Cubic Au4InAs from first principles

Au4InAs was derived from Au4AlAs (F-43m; itself made from Au2Pb by substitution) by replacing Al by In.

How was it computed?
PBEsol: plane-wave DFT (Quantum ESPRESSO), gave the structure
PET-OMAD-S: machine-learned potential, relaxed for itself

Computing times, on virtual CPUs of a shared server
Method | k-points | One run
PBEsol (Quantum ESPRESSO) | 9×9×9 | 3.3 min on 2 CPUs
TPSS (VASP) | 9×9×9 | not given
PET-OMAD-S | n/a | under 1 s on 1 CPU
One run is the wall time to compute the 6-atom cell from scratch, at fixed geometry with those k-points, plus any analysis of its bands, orbitals and charges, which differs between methods.

A machine-learned potential finds that this structure, once disturbed, distorts and gains at least 105 meV per atom. The density of states is a broadened average over interpolated bands, and can be 20% or more from the value at the Fermi level itself. In a related crystal, the density of states at E_F still moved on a denser k-mesh.

Where are the atoms?
{"space_group": "F-43m (No. 216)", "abc_angstrom": [7.725, 7.725, 7.725], "angles": [90, 90, 90], "sites": [["In", "4a", 0, 0, 0], ["As", "4c", 0.25, 0.25, 0.25], ["Au", "16e", 0.1249, 0.1249, 0.6249]]}

What does the calculation predict?
Property | PBEsol | PET-OMAD-S
Formation energy (eV/atom) | 0.105 | 0.119
Volume per atom (Å³) | 19.21 | 19.26
Density of states at E_F (states/eV per atom) | 0.35 | n/a

It has no band gap in PBEsol.

What is known of its stability?
At 0 K, PET-OMAD-S finds it unstable, with imaginary vibration at the zone centre (down to 48i cm⁻¹). In PBEsol it is unstable against its elements.